Crystal record: TaPt2 (Immm)

TaPt2 was modelled from TaPd2 (Immm) by replacing Pd by Pt.

r2SCAN: meta-GGA DFT (our DFT code), gave the structure
HSE06: hybrid DFT (our DFT code), relaxed for itself

Computing times, on virtual CPUs of a shared AMD EPYC server
Method | k-points | One run
r2SCAN (our DFT code) | 14×14×14 | 58 s on 1 CPU
r2SCAN+SOC (our DFT code) | 14×14×14 | 67 s on 2 CPUs
TM (VASP) | 14×14×14 | not given
HSE06 (our DFT code) | 11×11×11 | 26 s on 6 CPUs
One run is the wall time to compute the 3-atom cell from scratch, at fixed geometry with those k-points, plus any analysis of its bands, orbitals and charges, which differs between methods.

The plasma energy is the unscreened one, from the bands' slopes on the Fermi surface, which was sampled on a fine grid of its own, and not on the k-mesh. It is not the plasmon's energy, which is shifted by transitions between bands. Among metals that have been measured, Drude fits to optical data mostly come within 10% of such values for simple and noble metals. They are up to about 40% lower for transition metals and their compounds, and lower still for strongly correlated ones. The mean over directions is a root mean square. Spin-orbit coupling can matter with Pt and Ta: in tests on metals with 5d elements, it lowered the plasma energy by 5% typically and 17% at most. The resistivity is only the part that phonons cause in a perfect, ordered crystal, by the Boltzmann equation with harmonic phonons and no thermal expansion. In tests, half of 74 compounds measured 1.1 to 2 times r2SCAN's value, or 1.2 to 2.1 times PBEsol's, in part from their defects. A quarter measured more, carbides often several times as much, and a few about a third less than was computed. Spin-orbit coupling is left out, and can matter with Pt or Ta: in tests with Ta, W, Re, Ir and Pt, leaving it out put the resistivity 4 to 36% low. The mean over directions is the inverse of the mean conductivity, and is near a polycrystal's value. HSE06 tends to make a metal's bands too wide and its moments too large, so a GGA is often nearer to measurement.

The crystal is orthorhombic (Immm). Its primitive cell in POSCAR format:
TaPt2
1.0
-2.8367 0 0
0 3.9145 0
1.4183 -1.9573 -4.2681
Pt Ta
2 1
Direct
0.6635 0.6635 0.3269
0.3365 0.3365 0.6731
0 0 0

Property | Method and value
Formation energy (eV/atom) | r2SCAN gives −0.798, HSE06 gives −0.900
Volume per atom (Å³) | r2SCAN gives 15.80, HSE06 gives 15.69
Resistivity from phonons at 300 K (mean over directions), in μΩ cm | r2SCAN gives 14.0
Drude plasma energy (mean over directions), in eV | r2SCAN gives 6.13

It has no band gap in r2SCAN, and the states at the Fermi level are mainly Ta d and Pt d. It has none in HSE06 either. The force field EAM has no result, as it relaxes the crystal to another structure.

At 0 K, r2SCAN finds no imaginary vibration in a supercell of 375 atoms.